Relaxed structures: Zr

The outermost plane of Zr on both faces of a (111) film of Zr was replaced by Ti, Hf or Ta. The film has 4 atoms in its cell. They relaxed, at the in-plane lattice that an earlier step gave it.

A (111) film of Zr, about 10 Å thick, relaxed in PBEsol (GPAW):
4
Lattice="3.1566 0 0 -1.5783 2.7337 0 0 0 20.7224" pbc="T T F"
Zr 0 1.822 6.617
Zr 1.578 0.911 9.052
Zr 0 0 11.67
Zr 0 1.822 14.105

A (111) film of Zr, about 10 Å thick, relaxed in RPBE (Quantum ESPRESSO):
4
Lattice="3.1566 0 0 -1.5783 2.7337 0 0 0 20.7224" pbc="T T F"
Zr 0 1.822 6.462
Zr 1.578 0.911 9.009
Zr 0 0 11.714
Zr 0 1.822 14.26

A (111) film of Zr, about 10 Å thick, with Ti for the outermost Zr, spin-polarized, relaxed in PBEsol (GPAW):
4
Lattice="3.1566 0 0 -1.5783 2.7337 0 0 0 20.4952" pbc="T T F"
Ti 0 1.822 6.688
Zr 1.578 0.911 8.919
Zr 0 0 11.576
Ti 0 1.822 13.807

A (111) film of Zr, about 10 Å thick, with Ti for the outermost Zr, spin-polarized, relaxed in RPBE (Quantum ESPRESSO):
4
Lattice="3.1566 0 0 -1.5783 2.7337 0 0 0 20.4952" pbc="T T F"
Ti 0 1.822 6.542
Zr 1.578 0.911 8.855
Zr 0 0 11.64
Ti 0 1.822 13.953

A (111) film of Zr, about 10 Å thick, with Hf for the outermost Zr, relaxed in PBEsol (GPAW) (doubtful):
4
Lattice="3.1566 0 0 -1.5783 2.7337 0 0 0 20.4952" pbc="T T F"
Hf 0 1.822 6.521
Zr 1.578 0.911 8.915
Zr 0 0 11.58
Hf 0 1.822 13.974

A (111) film of Zr, about 10 Å thick, with Hf for the outermost Zr, relaxed in RPBE (Quantum ESPRESSO):
4
Lattice="3.1566 0 0 -1.5783 2.7337 0 0 0 20.4952" pbc="T T F"
Hf 0 1.822 6.373
Zr 1.578 0.911 8.861
Zr 0 0 11.634
Hf 0 1.822 14.123

A (111) film of Zr, about 10 Å thick, with Ta for the outermost Zr, relaxed in PBEsol (GPAW):
4
Lattice="3.1566 0 0 -1.5783 2.7337 0 0 0 20.4952" pbc="T T F"
Ta 0 1.822 6.644
Zr 1.578 0.911 8.925
Zr 0 0 11.571
Ta 0 1.822 13.852

A (111) film of Zr, about 10 Å thick, with Ta for the outermost Zr, relaxed in RPBE (Quantum ESPRESSO):
4
Lattice="3.1566 0 0 -1.5783 2.7337 0 0 0 20.4952" pbc="T T F"
Ta 0 1.822 6.507
Zr 1.578 0.911 8.877
Zr 0 0 11.618
Ta 0 1.822 13.988
